Crystal record: TiW3Cu4 (I4mm)

TiW3Cu4 was built from TiCu (P4/nmm) by replacing 75% of the Ti by W in an ordered pattern.

Method
We optimised the atoms and lattice with plane-wave PBE in VASP, keeping the symmetry. For comparison we relaxed it with the machine-learned potential PET-MAD-S 1.6.

Computing times, on virtual CPUs of a shared server
Method | k-points | One run
PBE (VASP) | 9×9×9 | 3.5 min on 4 CPUs
PET-MAD-S 1.6 | n/a | under 1 s on 1 CPU
One run is the wall time to compute the 8-atom cell from scratch, at fixed geometry with those k-points, plus any analysis of its bands, orbitals and charges, which differs between methods.

The density of states is a broadened average over interpolated bands, and can be 20% or more from the value at the Fermi level itself.

Structure
Tetragonal, I4mm (No. 107), with a = 4.543 Å, c = 11.140 Å
W 4b (0, 1/2, 0.4380), 2a (0, 0, 0.0585)
Ti 2a (0, 0, 0.5649)
Cu 4b (0, 1/2, 0.1967), 2a (0, 0, 0.8050), 2a (0, 0, 0.3023)

Properties
Property | PBE | PET-MAD-S 1.6
Formation energy (eV/atom) | 0.250 | 0.216
Volume per atom (Å³) | 14.37 | 14.01
Bulk modulus (GPa) | n/a | 178
Density of states within 0.4 eV of E_F (states/eV per atom) | 0.82 | n/a

It has no band gap in PBE. The force field EAM has no result, as it relaxes the crystal to another structure.

Stability
At 0 K, PET-MAD-S 1.6 finds no imaginary vibration in a supercell of 64 atoms. In PBE it is unstable against its elements.